Relaxed structures: AuAg6In2

One point defect at a time was put into AuAg6In2: In vacancy; Ag-on-In antisite. The perfect cell has 36 atoms. Its lattice was held, and the atoms relaxed.

A neutral In vacancy in AuAg6In2 (C2/m), 36-atom cell, relaxed in r2SCAN:
35
Lattice="0 -8.2958 0 9.4894 0 -0.0228 -3.1097 -4.1479 8.354" pbc="T T T"
Au 0.001 -8.296 0.011
Ag 2.858 -4.148 0.842
Ag 2.786 -8.296 0.928
Ag 7.528 -6.207 0.902
Ag 7.528 -2.089 0.902
In 5.585 -4.148 1.813
In 5.601 -8.296 1.862
In 0.85 -6.216 1.858
In 0.85 -2.08 1.858
Ag 8.4 -8.296 2.8
Ag 3.624 -6.213 2.789
Ag 8.384 -4.148 2.767
Ag 3.624 -2.083 2.789
Ag 6.533 -6.219 3.739
Ag 1.782 -4.148 3.746
Ag 6.533 -2.077 3.739
Ag 1.74 -8.296 3.815
Ag -0.129 -10.343 4.641
Ag 4.538 -8.296 4.597
Ag -0.129 -6.249 4.641
Ag 4.601 -4.148 4.582
Ag 2.683 -10.353 5.573
Ag -1.95 -8.296 5.568
Ag 2.683 -6.238 5.573
Ag -2.009 -4.148 5.572
In 5.527 -10.339 6.475
In 5.527 -6.252 6.475
In 0.785 -4.148 6.489
Ag -1.099 -10.344 7.387
Ag 3.491 -8.296 7.38
Ag -1.099 -6.247 7.387
Ag 3.612 -4.148 7.395
Au 1.633 -10.372 8.316
Au -3.047 -8.296 8.337
Au 1.633 -6.219 8.316

A neutral In vacancy in AuAg6In2 (C2/m), 36-atom cell, relaxed in PBEsol:
35
Lattice="0 -8.1945 0 9.3721 0 0.002 -3.0496 -4.0973 8.2694" pbc="T T T"
Au 0 -8.195 0.008
Ag 2.822 -4.097 0.847
Ag 2.768 -8.195 0.918
Ag 7.448 -6.134 0.908
Ag 7.448 -2.06 0.908
In 5.536 -4.097 1.825
In 5.547 -8.195 1.855
In 0.86 -6.143 1.858
In 0.86 -2.051 1.858
Ag 8.312 -8.195 2.79
Ag 3.605 -6.14 2.769
Ag 8.302 -4.097 2.768
Ag 3.605 -2.054 2.769
Ag 6.469 -6.146 3.716
Ag 1.775 -4.097 3.714
Ag 6.469 -2.048 3.716
Ag 1.739 -8.195 3.774
Ag -0.119 -10.212 4.606
Ag 4.505 -8.195 4.564
Ag -0.119 -6.177 4.606
Ag 4.551 -4.097 4.558
Ag 2.659 -10.224 5.525
Ag -1.927 -8.195 5.518
Ag 2.659 -6.165 5.525
Ag -1.983 -4.097 5.515
In 5.46 -10.217 6.419
In 5.46 -6.172 6.419
In 0.775 -4.097 6.421
Ag -1.089 -10.219 7.329
Ag 3.473 -8.195 7.327
Ag -1.089 -6.17 7.329
Ag 3.567 -4.097 7.341
Au 1.627 -10.232 8.234
Au 1.627 -6.157 8.234
Au -3.004 -8.195 8.263

A neutral Ag-on-In antisite in AuAg6In2 (C2/m), 36-atom cell, relaxed in r2SCAN:
36
Lattice="0 -8.2958 0 9.4894 0 -0.0228 -3.1097 -4.1479 8.354" pbc="T T T"
Au 0.014 -8.296 0.005
Ag 2.78 -8.296 0.938
Ag 7.532 -6.215 0.919
Ag 2.815 -4.148 0.888
Ag 7.532 -2.081 0.919
In 5.589 -8.296 1.845
In 5.581 -4.148 1.821
In 0.842 -6.214 1.854
In 0.842 -2.082 1.854
Ag 8.39 -8.296 2.789
Ag 3.63 -6.217 2.788
Ag 8.383 -4.148 2.78
Ag 3.63 -2.079 2.788
Ag 6.522 -6.22 3.731
Ag 1.779 -4.148 3.74
Ag 6.522 -2.076 3.731
Ag 1.765 -8.296 3.763
Ag -0.141 -10.354 4.62
Ag 4.572 -8.296 4.593
Ag -0.141 -6.237 4.62
Ag 4.586 -4.148 4.585
Ag 2.707 -10.357 5.561
Ag -1.988 -8.296 5.562
Ag 2.707 -6.235 5.561
Ag -2.01 -4.148 5.56
In 5.533 -10.363 6.476
Ag 0.785 -8.296 6.48
In 5.533 -6.229 6.476
In 0.793 -4.148 6.491
Ag -1.118 -10.358 7.399
Ag 3.566 -8.296 7.392
Ag -1.118 -6.234 7.399
Ag 3.615 -4.148 7.399
Au 1.645 -10.378 8.337
Au -3.085 -8.296 8.34
Au 1.645 -6.213 8.337

A neutral Ag-on-In antisite in AuAg6In2 (C2/m), 36-atom cell, relaxed in PBEsol:
36
Lattice="0 -8.1945 0 9.3721 0 0.002 -3.0496 -4.0973 8.2694" pbc="T T T"
Au 0.013 0 0
Ag 2.763 -8.195 0.929
Ag 7.456 -6.14 0.924
Ag 2.789 -4.097 0.886
Ag 7.456 -2.055 0.924
In 5.54 -8.195 1.848
In 5.534 -4.097 1.835
In 0.855 -6.142 1.851
In 0.855 -2.053 1.851
Ag 8.305 -8.195 2.781
Ag 3.609 -6.143 2.771
Ag 8.303 -4.097 2.778
Ag 3.609 -2.052 2.771
Ag 1.758 -8.195 3.73
Ag 6.457 -6.146 3.709
Ag 1.772 -4.097 3.704
Ag 6.457 -2.049 3.709
Ag -0.131 -10.227 4.582
Ag 4.532 -8.195 4.566
Ag -0.131 -6.162 4.582
Ag 4.537 -4.097 4.563
Ag 2.677 -10.23 5.515
Ag -1.961 -8.195 5.507
Ag 2.677 -6.159 5.515
Ag -1.985 -4.097 5.504
In 5.464 -10.236 6.419
Ag 0.779 -8.195 6.422
In 5.464 -6.153 6.419
In 0.781 -4.097 6.42
Ag -1.103 -10.23 7.336
Ag 3.53 -8.195 7.34
Ag -1.103 -6.159 7.336
Ag 3.572 -4.097 7.346
Au 1.642 -10.246 8.26
Au -3.033 -8.195 8.259
Au 1.642 -6.143 8.26
